Relaxed structures: MgCl2

In MgCl2, one Mg atom in 9 was replaced by Na or Au. All runs used one cell of 27 atoms, in which the atoms and the lattice relaxed.

Na substituting for Mg in MgCl2 (P-3m1), 1 in 9, relaxed in PBE+D3(BJ) (VASP):
{"group": "R-3m", "cell": {"a": 11.012, "c": 16.994}, "sites": [["Cl", "18h", 0.0934, 0.5467, 0.5855], ["Cl", "18h", 0.1105, 0.221, 0.5857], ["Cl", "18h", 0.1106, 0.2212, 0.2543], ["Mg", "6c", 0, 0, 0.3345], ["Mg", "18f", 0, 0.3344, 0], ["Na", "3a", 0, 0, 0]]}
